Relaxed structures: RbPbCl3

Hydrostatic pressure was applied to RbPbCl3. The atoms and the lattice relaxed at each pressure.

RbPbCl3 (Pm-3m), unstable to distortion according to a learned potential, relaxed in r2SCAN (VASP):
{"group": "Pm-3m", "cell": {"a": 5.648}, "sites": [["Cl", "3d", 0, 0, 0.5], ["Pb", "1a", 0, 0, 0], ["Rb", "1b", 0.5, 0.5, 0.5]]}

RbPbCl3 (Pm-3m), unstable to distortion according to a learned potential, relaxed in PBE (VASP):
{"group": "Pm-3m", "cell": {"a": 5.704}, "sites": [["Cl", "3d", 0, 0, 0.5], ["Pb", "1a", 0, 0, 0], ["Rb", "1b", 0.5, 0.5, 0.5]]}

RbPbCl3 (Pm-3m), at 0.5 GPa, relaxed in r2SCAN (VASP):
{"group": "Pm-3m", "cell": {"a": 5.611}, "sites": [["Cl", "3d", 0, 0, 0.5], ["Pb", "1a", 0, 0, 0], ["Rb", "1b", 0.5, 0.5, 0.5]]}

RbPbCl3 (Pm-3m), at 0.5 GPa, relaxed in PBE (VASP):
{"group": "Pm-3m", "cell": {"a": 5.663}, "sites": [["Cl", "3d", 0, 0, 0.5], ["Pb", "1a", 0, 0, 0], ["Rb", "1b", 0.5, 0.5, 0.5]]}

RbPbCl3 (Pm-3m), at 1 GPa, relaxed in r2SCAN (VASP):
{"group": "Pm-3m", "cell": {"a": 5.578}, "sites": [["Cl", "3d", 0, 0, 0.5], ["Pb", "1a", 0, 0, 0], ["Rb", "1b", 0.5, 0.5, 0.5]]}

RbPbCl3 (Pm-3m), at 1 GPa, relaxed in PBE (VASP):
{"group": "Pm-3m", "cell": {"a": 5.626}, "sites": [["Cl", "3d", 0, 0, 0.5], ["Pb", "1a", 0, 0, 0], ["Rb", "1b", 0.5, 0.5, 0.5]]}

RbPbCl3 (Pm-3m), at 2 GPa, relaxed in r2SCAN (VASP):
{"group": "Pm-3m", "cell": {"a": 5.519}, "sites": [["Cl", "3d", 0, 0, 0.5], ["Pb", "1a", 0, 0, 0], ["Rb", "1b", 0.5, 0.5, 0.5]]}

RbPbCl3 (Pm-3m), at 2 GPa, relaxed in PBE (VASP):
{"group": "Pm-3m", "cell": {"a": 5.561}, "sites": [["Cl", "3d", 0, 0, 0.5], ["Pb", "1a", 0, 0, 0], ["Rb", "1b", 0.5, 0.5, 0.5]]}
